Computed properties of K2TeCl3I3 (R3m)

This crystal was modelled from Cs2TeCl3I3 (R3m; itself made from Cs2SnI6 by substitution) by replacing Cs by K.

Method
We optimised the atoms and lattice with plane-wave PBEsol in VASP, keeping the symmetry. We then ran the hybrid PBE0@PBE (GPAW) on the result. For comparison we relaxed it with the machine-learned potential PET-OMat-S.

Computing times, on virtual CPUs of a shared server
Method | k-points | One run
PBEsol (VASP) | 4×4×4 | not given
PBE0@PBE (GPAW) | 2×2×2 | 2.1 min on 2 CPUs
PET-OMat-S | n/a | under 1 s on 1 CPU
One run is the wall time to compute the 9-atom cell from scratch, at fixed geometry with those k-points, plus any analysis of its bands, orbitals and charges, which differs between methods.

A machine-learned potential finds that this structure, once disturbed, distorts and gains at least 31 meV per atom. Spin-orbit coupling is left out of the properties listed below, though the crystal holds I and Te. The formation energy's elemental references include the I2 molecule.

Structure
The crystal is trigonal (R3m). Its primitive cell in POSCAR format:
K2TeCl3I3
1.0
3.9693 2.2917 6.1582
-3.9693 2.2917 6.1582
0 -4.5833 6.1582
Cl Te I K
3 1 3 2
Direct
0.7612 0.7612 0.2093
0.2093 0.7612 0.7612
0.7612 0.2093 0.7612
0.9932 0.9932 0.9932
0.7406 0.256 0.256
0.256 0.256 0.7406
0.256 0.7406 0.256
0.7741 0.7741 0.7741
0.2484 0.2484 0.2484

Te has 3 Cl at 2.56 and 3 I at 2.90 Å.

Stability
At 0 K, PET-OMat-S finds it unstable, with imaginary vibration at the zone centre (down to 38i cm⁻¹).

Properties
Method | Band gap (eV) | Formation energy (eV/atom) | Volume per atom (Å³) | Harmonic-mean electron mass (m_e)
PBEsol | 1.78 | −1.088 | 37.34 | 0.429
PBE0@PBE | 3.08 | n/a | n/a | n/a
PET-OMat-S | n/a | −1.130 | 41.02 | n/a

In PBEsol the gap is indirect; the valence edge is mainly I p and Cl p.